Te8S (C2)

The starting structure is that of Te (P3_121), with 1/9 of the Te replaced by S in one ordered arrangement.

Structure relaxed by PBEsol in the program VASP. Also run on that structure: the hybrid HSE06@PBE (GPAW).

Computing times, on virtual CPUs of a shared server
Method | k-points | One run
PBEsol (VASP) | 7×7×2 | not given
HSE06@PBE (GPAW) | 4×4×1 | 68 s on 2 CPUs
One run is the wall time to compute the 9-atom cell from scratch, at fixed geometry with those k-points, plus any analysis of its bands, orbitals and charges, which differs between methods.

Spin-orbit coupling is left out of the properties listed below, though the crystal holds Te. The formation energy's elemental references include the S8 molecule.

The crystal is monoclinic (C2). Its primitive cell in POSCAR format:
Te8S
1.0
3.6805 -2.157 -0.0099
3.6805 2.157 -0.0099
-0.0322 0 17.3951
S Te
1 8
Direct
0.2156 0.7844 0.5
0.0158 0.2761 0.2887
0.7179 0.0008 0.4014
0.2909 0.7082 0.1729
0.9992 0.2821 0.5986
0.7239 0.9842 0.7113
0.0164 0.2716 0.9429
0.7284 0.9836 0.0571
0.2918 0.7091 0.8271

At 0 K, PBEsol finds no imaginary vibration at the zone centre.

Property | Method and value
Band gap (eV) | HSE06@PBE gives 0.54
Formation energy (eV/atom) | PBEsol gives 0.010
Volume per atom (Å³) | PBEsol gives 30.69
Bulk modulus (GPa) | PBEsol gives 33
Highest TO phonon at Γ (cm⁻¹) | PBEsol gives 230

Local-orbital PBE in the program GPAW disagrees on the band gap, giving 0.18 eV. The machine-learned potential SevenNet-0 has no result, as it relaxes the parent to another structure.